Crystal record: MgPb4Se5 (I-4m2)

This crystal was modelled from MgPb4Te5 (I-4m2; itself made from MgHg4Te5 by substitution) by replacing Te by Se.

Quantum ESPRESSO relaxed the cell in PBEsol, with GBRV 1.5 ultrasoft PBEsol pseudopotentials, cutoffs of 40 Ry for the orbitals and 320 Ry for the density, and Gaussian smearing of 0.02 eV. That geometry also served for SCAN (VASP) and PBE (VASP). A copy was also relaxed with the machine-learned potential MACE-MPA-0.

Computing times, on virtual CPUs of a shared server
Method | k-points | One run
PBEsol (Quantum ESPRESSO) | 6×6×6 | 2.4 min on 8 CPUs
PBE (VASP) | 6×6×6 | not given
SCAN (VASP) | 6×6×6 | not given
MACE-MPA-0 | n/a | under 1 s on 1 CPU
One run is the wall time to compute the 10-atom cell from scratch, at fixed geometry with those k-points, plus any analysis of its bands, orbitals and charges, which differs between methods.

A machine-learned potential finds that this structure, once disturbed, distorts and gains at least 121 meV per atom. Spin-orbit coupling is left out of the properties listed below, though the crystal holds Pb.

Property | PBEsol | MACE-MPA-0 | SCAN | PBE
Band gap (eV) | 0.48 | n/a | 0.65 | 0.56
Formation energy (eV/atom) | −0.441 | −0.545 | n/a | n/a
Volume per atom (Å³) | 35.90 | 37.62 | n/a | n/a

In PBEsol the gap is direct; the valence edge is mainly Se p; the conduction edge is mainly Pb p.

At 0 K, MACE-MPA-0 finds a vibration that is very soft or unstable.

The crystal is tetragonal (I-4m2). Its primitive cell in extended XYZ format, in Å:
10
Lattice="0 -4.5989 0 -4.5989 0 0 2.2994 -2.2994 -16.9732" pbc="T T T"
Mg -2.299 -2.299 0
Se 0 -2.299 -8.487
Se -2.299 -4.599 -12.108
Se 0 -2.299 -15.729
Se 0 -2.299 -1.244
Se -2.299 -4.599 -4.865
Pb 0 -4.599 -3.054
Pb -2.299 -2.299 -6.673
Pb 0 -4.599 -10.3
Pb -2.299 -2.299 -13.92

Mg has 4 Se at 2.61 Å; Pb has 4 Se at 2.93 Å.